Computed properties of MgZnHg4S2Se4 (Cm)

This crystal was modelled from CdHg2SSe2 (Cmc21) by replacing 50% of the Cd by Zn in an ordered pattern, then replacing Cd by Mg.

Method
Structure relaxed by HSE06 in the program VASP. Relaxed separately: r2SCAN (VASP) and the machine-learned potential PET-OMat-S.

Computing times, on virtual CPUs of a shared Intel Xeon server
Method | k-points | One run
HSE06 (VASP) | 2×2×2 | 6.5 min on 4 CPUs
r2SCAN (VASP) | 4×4×4 | 3.3 min on 6 CPUs
PET-OMat-S | n/a | under 1 s on 1 CPU
One run is the wall time to compute the 12-atom cell from scratch, at fixed geometry with those k-points, plus any analysis of its bands, orbitals and charges, which differs between methods. Semilocal runs correct the energies, forces and stresses of HSE06 (VASP) for a coarse k-mesh, and a single run's time leaves them out.

Spin-orbit coupling is left out of the properties listed below, though the crystal holds Hg. The formation energy's elemental references include the S8 molecule. The HSE06 k-mesh is coarse, which can put its gap about 0.1 eV off.

Structure
The crystal is monoclinic, Cm (No. 8), with a = 7.291 Å, b = 12.686 Å, c = 6.886 Å, β = 90.0°. Its sites are S 2a (0.652, 0, 0.859), 2a (0.357, 0, 0.376); Se 4b (0.322, 0.3445, 0.389), 4b (0.173, 0.1596, 0.888); Zn 2a (0.653, 0, 0.516); Mg 2a (0.352, 0, 0.019); Hg 4b (0.324, 0.3405, 0.000), 4b (0.174, 0.1613, 0.500).

Properties
Property | Method and value
Band gap (eV) | HSE06 gives 1.02, r2SCAN gives 0.47
Formation energy (eV/atom) | HSE06 gives −0.576, r2SCAN gives −0.551, PET-OMat-S gives −0.453
Volume per atom (Å³) | HSE06 gives 26.54, r2SCAN gives 26.50, PET-OMat-S gives 27.44
Bulk modulus (GPa) | PET-OMat-S gives 47
Harmonic-mean electron mass (m_e) | r2SCAN gives 0.061
Harmonic-mean hole mass (m_e) | r2SCAN gives 0.16

In HSE06 the gap is direct; the valence edge is mainly Se p and S p. PBEsol in the program VASP disagrees on the band gap, giving 0.04 eV.

Stability
At 0 K, PET-OMat-S finds no imaginary vibration in a supercell of 24 atoms.